Ti6BC3 (Amm2)

This crystal was built from Nb3B2 (P4/mbm) by replacing 75% of the B by C in an ordered pattern, then replacing Nb by Mo, then replacing Mo by Ti.

Method
r2SCAN: meta-GGA DFT (our DFT code), gave the structure
PBEsol: plane-wave DFT (VASP), relaxed for itself
PET-OMat-S: machine-learned potential, relaxed for itself
LDA: plane-wave DFT (our DFT code), relaxed for itself

Computing times, on virtual CPUs of a shared Intel Xeon (Granite Rapids) server
Method | k-points | One run
r2SCAN (our DFT code) | 11×5×5 | 2.3 min on 1 CPU
r2SCAN (VASP) | 11×5×5 | not given
PBEsol (VASP) | 11×5×5 | not given
LDA (our DFT code) | 11×5×5 | 37 s on 1 CPU
r2SCAN+rVV10+SOC (our DFT code) | 11×5×5 | 2.1 min on 6 CPUs
PET-OMat-S | n/a | under 1 s on 1 CPU
One run is the wall time to compute the 10-atom cell from scratch, at fixed geometry with those k-points, plus any analysis of its bands, orbitals and charges, which differs between methods.

The formation energy's elemental references include diamond-cubic C. The density of states is a broadened average over interpolated bands, and can be 20% or more from the value at the Fermi level itself.

Structure
The crystal is orthorhombic (Amm2). Its primitive cell in POSCAR format:
Ti6BC3
1.0
0 0 -3.1289
5.9048 0.1882 0
-0.1882 -5.9048 0
C B Ti
3 1 6
Direct
0 0.6408 0.8598
0 0.8929 0.3929
0 0.3598 0.1408
0 0.1053 0.6053
0 0.9984 0.0024
0 0.5024 0.4984
0.5 0.8232 0.6721
0.5 0.6671 0.1671
0.5 0.338 0.838
0.5 0.1721 0.3232

Properties
Formation energy (eV/atom): r2SCAN gives −0.610, PBEsol gives −0.597, PET-OMat-S gives −0.541, LDA gives −0.627
Volume per atom (Å³): r2SCAN gives 10.90, PBEsol gives 10.60, PET-OMat-S gives 10.91, LDA gives 10.29
Bulk modulus (GPa): PET-OMat-S gives 189
Density of states at E_F (states/eV per atom): r2SCAN gives 0.80, PBEsol gives 0.78, LDA gives 0.74

It has no band gap in r2SCAN, and the states at the Fermi level are mainly Ti d.

Stability
At 0 K, PET-OMat-S finds no imaginary vibration in a supercell of 20 atoms.